Relaxed structures: Ba2YbNbO6

In Ba2YbNbO6, one O atom in 18 was replaced by N, F or S. All runs used one cell of 30 atoms, in which the atoms and the lattice relaxed.

Ba2YbNbO6 (Fm-3m), relaxed in r2SCAN (VASP):
{"group": "Fm-3m", "cell": {"a": 8.379}, "sites": [["Ba", "8c", 0.25, 0.25, 0.25], ["Nb", "4b", 0, 0, 0.5], ["O", "24e", 0, 0, 0.2616], ["Yb", "4a", 0, 0, 0]]}

Ba2YbNbO6 (Fm-3m), relaxed in PBEsol (VASP):
{"group": "Fm-3m", "cell": {"a": 8.335}, "sites": [["Ba", "8c", 0.25, 0.25, 0.25], ["Nb", "4b", 0, 0, 0.5], ["O", "24e", 0, 0, 0.2614], ["Yb", "4a", 0, 0, 0]]}

N substituting for O in Ba2YbNbO6 (Fm-3m), 1 in 18, spin-polarized, relaxed in r2SCAN (VASP):
30
Lattice="0 -4.1882 -4.1882 0 -4.1882 4.1882 -12.6702 4.1882 0" pbc="T T T"
O -4.221 -4.188 -2.193
O -8.422 0 -2.189
Ba -10.57 -2.094 -2.094
Ba -6.324 -2.094 -2.094
Ba -2.127 -2.094 -2.094
O -0.018 -4.188 -1.995
O -4.221 -6.381 0
O -0.018 -6.183 0
N -10.45 -4.188 0
Nb -8.403 -4.188 0
O -6.388 -4.188 0
Yb -4.214 -4.188 0
O -2.01 -4.188 0
Nb -0.009 -4.188 0
O -8.422 -2.189 0
O -0.018 -2.193 0
O -4.221 -1.995 0
O -10.662 0 0
Yb -8.447 0 0
O -6.238 0 0
Nb -4.237 0 0
O -2.238 0 0
Yb -0.059 0 0
O -8.422 2.189 0
O -0.018 -4.188 1.995
Ba -10.57 -2.094 2.094
Ba -6.324 -2.094 2.094
Ba -2.127 -2.094 2.094
O -4.221 -4.188 2.193
O -8.422 0 2.189

N substituting for O in Ba2YbNbO6 (Fm-3m), 1 in 18, spin-polarized, relaxed in PBEsol (VASP):
30
Lattice="0 -4.1657 -4.1657 0 -4.1657 4.1657 -12.5959 4.1657 0" pbc="T T T"
O -4.195 -4.166 -2.179
O -8.373 0 -2.174
Ba -10.51 -2.083 -2.083
Ba -6.29 -2.083 -2.083
Ba -2.117 -2.083 -2.083
O -0.015 -4.166 -1.986
O -4.195 -6.344 0
O -0.015 -6.152 0
N -10.39 -4.166 0
Nb -8.363 -4.166 0
O -6.35 -4.166 0
Yb -4.192 -4.166 0
O -1.999 -4.166 0
Nb -0.008 -4.166 0
O -8.373 -2.174 0
O -0.015 -2.179 0
O -4.195 -1.987 0
O -10.596 0 0
Yb -8.398 0 0
O -6.206 0 0
Nb -4.212 0 0
O -2.222 0 0
Yb -0.053 0 0
O -8.373 2.174 0
O -0.015 -4.166 1.986
Ba -10.51 -2.083 2.083
Ba -6.29 -2.083 2.083
Ba -2.117 -2.083 2.083
O -4.195 -4.166 2.179
O -8.373 0 2.174

F substituting for O in Ba2YbNbO6 (Fm-3m), 1 in 18, relaxed in r2SCAN (VASP):
30
Lattice="0 -4.1892 -4.1892 0 -4.1892 4.1892 -12.6475 4.1892 0" pbc="T T T"
O -4.234 -4.189 -2.18
O -8.488 0 -2.21
Ba -10.55 -2.095 -2.095
Ba -6.26 -2.095 -2.095
Ba -2.11 -2.095 -2.095
O -12.609 0 -2.016
O -4.234 -6.369 0
F -10.519 -4.189 0
Nb -8.271 -4.189 0
O -6.381 -4.189 0
Yb -4.148 -4.189 0
O -1.986 -4.189 0
O -8.488 -2.21 0
O -12.609 -2.016 0
O -4.234 -2.009 0
Nb -12.62 0 0
O -10.625 0 0
Yb -8.452 0 0
O -6.26 0 0
Nb -4.248 0 0
O -2.22 0 0
Yb -0.114 0 0
O -12.609 2.016 0
O -8.488 2.21 0
O -12.609 0 2.016
Ba -10.55 -2.095 2.095
Ba -6.26 -2.095 2.095
Ba -2.11 -2.095 2.095
O -4.234 -4.189 2.18
O -8.488 0 2.21

F substituting for O in Ba2YbNbO6 (Fm-3m), 1 in 18, relaxed in PBEsol (VASP):
30
Lattice="0 -4.1663 -4.1663 0 -4.1663 4.1663 -12.5741 4.1663 0" pbc="T T T"
O -4.212 -4.166 -2.167
O -8.447 0 -2.197
Ba -10.487 -2.083 -2.083
Ba -6.217 -2.083 -2.083
Ba -2.094 -2.083 -2.083
O -12.534 0 -2.006
O -4.212 -6.333 0
F -10.454 -4.166 0
Nb -8.227 -4.166 0
O -6.34 -4.166 0
Yb -4.125 -4.166 0
O -1.975 -4.166 0
O -8.447 -2.197 0
O -12.534 -2.006 0
O -4.212 -1.999 0
Nb -12.545 0 0
O -10.562 0 0
Yb -8.404 0 0
O -6.226 0 0
Nb -4.223 0 0
O -2.207 0 0
Yb -0.108 0 0
O -12.534 2.006 0
O -8.447 2.197 0
O -12.534 0 2.006
Ba -10.487 -2.083 2.083
Ba -6.217 -2.083 2.083
Ba -2.094 -2.083 2.083
O -4.212 -4.166 2.167
O -8.447 0 2.197

S substituting for O in Ba2YbNbO6 (Fm-3m), 1 in 18, relaxed in r2SCAN (VASP):
30
Lattice="-0.0052 -4.1808 -4.1947 -0.0168 -4.1933 4.2072 -13.0092 4.1529 0.0118" pbc="T T T"
O -4.29 -4.187 -2.194
O -8.384 0.039 -2.205
Ba -6.45 -2.088 -2.101
Ba -2.239 -2.095 -2.099
O -0.247 -4.188 -1.977
Ba -10.933 -2.261 -1.919
O -6.474 -4.004 -0.079
O -2.399 0.157 -0.075
O -4.534 -6.382 0.014
Nb -8.379 -4.189 0.007
Yb -4.272 -4.194 0.01
Nb -0.078 -4.178 0
O -8.715 -2.198 0
O -0.337 -2.218 0.005
O -13.001 -2.037 0.025
O -4.203 -1.994 0.005
Yb -8.642 0.007 -0.004
Nb -4.415 -0.007 0.003
Yb -0.298 -0.012 0.005
O -11.01 0.077 -0.041
O -8.277 2.202 -0.02
S -10.815 -4.478 0.147
O -2.116 -4.362 0.089
O -6.393 -0.155 0.073
O -0.076 -4.185 2.005
Ba -10.915 -2.132 2.017
Ba -6.451 -2.099 2.105
Ba -2.24 -2.1 2.108
O -4.448 -4.2 2.208
O -8.597 0.022 2.205

S substituting for O in Ba2YbNbO6 (Fm-3m), 1 in 18, relaxed in PBEsol (VASP):
30
Lattice="-0.0077 -4.1462 -4.1737 -0.0226 -4.1656 4.1931 -12.9028 4.1088 0.0135" pbc="T T T"
O -4.243 -4.155 -2.179
O -8.298 0.054 -2.193
Ba -6.4 -2.068 -2.093
Ba -2.222 -2.085 -2.088
O -0.265 -4.16 -1.966
Ba -10.851 -2.295 -1.867
O -6.424 -3.9 -0.09
O -10.922 0.104 -0.05
O -2.383 0.227 -0.091
O -4.576 -6.334 0.023
Nb -8.318 -4.156 0.012
Yb -4.239 -4.167 0.015
Nb -0.073 -4.149 0.003
O -8.734 -2.183 0.012
O -0.402 -2.206 0.007
O -12.835 -2.046 0.039
O -4.102 -1.981 0.009
Yb -8.585 0.008 -0.003
Nb -4.383 -0.011 0.005
Yb -0.293 -0.018 0.005
O -8.142 2.186 -0.024
O -2.098 -4.401 0.109
O -6.351 -0.218 0.088
S -10.729 -4.538 0.172
O -0.058 -4.15 2.004
Ba -10.826 -2.147 1.982
Ba -6.399 -2.089 2.099
Ba -2.222 -2.087 2.101
O -4.439 -4.177 2.201
O -8.552 0.032 2.198
